Hexagonal Ag2Hg from first principles

This crystal was modelled from In2Bi (P6/mmm) by replacing In by Ag, then replacing Bi by Hg, then relaxing it anew from a structure of space group P-6m2.

Method
We optimised the atoms and lattice with plane-wave PBE in VASP, keeping the symmetry. For comparison we relaxed it with the machine-learned potential PET-OMAD-S and PBE+D3(BJ) (Quantum ESPRESSO).

Computing times, on virtual CPUs of a shared server
Method | k-points | One run
PBE (VASP) | 9×9×12 | not given
PBE+D3(BJ) (Quantum ESPRESSO) | 9×9×12 | 1.8 min on 1 CPU
r2SCAN (GPAW) | 9×9×12 | not given
PET-OMAD-S | n/a | under 1 s on 1 CPU
One run is the wall time to compute the 3-atom cell from scratch, at fixed geometry with those k-points, plus any analysis of its bands, orbitals and charges, which differs between methods.

A machine-learned potential finds that this structure, once disturbed, distorts and gains at least 44 meV per atom. The density of states is a broadened average over interpolated bands, and can be 20% or more from the value at the Fermi level itself. The Fermi velocity is from interpolated bands, which at times puts it 10 to 20% too low.

Properties
Property | Method and value
Formation energy (eV/atom) | PBE gives 0.084, PET-OMAD-S gives 0.047, PBE+D3(BJ) gives 0.065
Volume per atom (Å³) | PBE gives 19.79, PET-OMAD-S gives 18.33, PBE+D3(BJ) gives 18.67
Bulk modulus (GPa) | PET-OMAD-S gives 93
Density of states at E_F (states/eV per atom) | PBE gives 0.31, PBE+D3(BJ) gives 0.30
Mean Fermi velocity (10⁵ m/s) | PBE gives 12.1, PBE+D3(BJ) gives 12.4

It has no band gap in PBE.

Stability
At 0 K, PET-OMAD-S finds a vibration that is very soft or unstable. In PBE another structure, of space group I4/mmm, lies 33 meV/atom lower.

Structure
The crystal is hexagonal, P-6m2 (No. 187), with a = 4.835 Å, c = 2.933 Å. Its sites are Ag 1b (0, 0, 1/2), 1c (1/3, 2/3, 0); Hg 1f (2/3, 1/3, 1/2).